Crystal record: Ti5Ta4Pt (P4/mmm)

This crystal was built from Nb5Mo4Co (P4/mmm) by replacing Mo by Ta, then replacing Nb by Ti, then replacing Co by Pt.

Method
PBEsol: plane-wave DFT (VASP), gave the structure
HSE06: hybrid DFT (VASP), at the PBEsol geometry
MACE-MPA-0: machine-learned potential, relaxed for itself
r2SCAN: meta-GGA DFT (VASP), relaxed for itself

Computing times, on virtual CPUs of a shared Intel Xeon server
Method | k-points | One run
PBEsol (VASP) | 10×10×2 | 3 min on 2 CPUs
r2SCAN (VASP) | 10×10×2 | 2.4 min on 12 CPUs
TM (VASP) | 10×10×2 | 4.3 min on 8 CPUs
HSE06 (VASP) | 10×10×2 | 56 min on 16 CPUs
MACE-MPA-0 | n/a | under 1 s on 1 CPU
One run is the wall time to compute the 10-atom cell from scratch, at fixed geometry with those k-points, plus any analysis of its bands, orbitals and charges, which differs between methods. HSE06 (VASP) takes its exact exchange from every second k-point along each axis.

A machine-learned potential finds that this structure, once disturbed, distorts and gains at least 11 meV per atom. HSE06 tends to make a metal's bands too wide and its moments too large, so a GGA is often nearer to measurement. The density of states is a broadened average over interpolated bands, and can be 20% or more from the value at the Fermi level itself.

Structure
The crystal is tetragonal (P4/mmm). Its primitive cell in POSCAR format:
Ti5Ta4Pt
1.0
3.1956 0 0
0 3.1956 0
0 0 16.1517
Pt Ti Ta
1 5 4
Direct
0.5 0.5 0.5
0 0 0
0 0 0.2047
0 0 0.7953
0 0 0.4049
0 0 0.5951
0.5 0.5 0.1019
0.5 0.5 0.8981
0.5 0.5 0.304
0.5 0.5 0.696

Properties
Property | Method and value
Formation energy (eV/atom) | PBEsol gives −0.144, MACE-MPA-0 gives −0.146, r2SCAN gives −0.137
Volume per atom (Å³) | PBEsol gives 16.49, MACE-MPA-0 gives 17.08, r2SCAN gives 17.01
Bulk modulus (GPa) | MACE-MPA-0 gives 141
Density of states at E_F (states/eV per atom) | PBEsol gives 1.54, HSE06 gives 1.07, r2SCAN gives 1.53

It has no band gap in PBEsol, and the states at the Fermi level are mainly Ti d and Ta d. It has none in HSE06 either.

Stability
At 0 K, MACE-MPA-0 finds it unstable, with imaginary vibration in a supercell of 40 atoms (down to 55i cm⁻¹).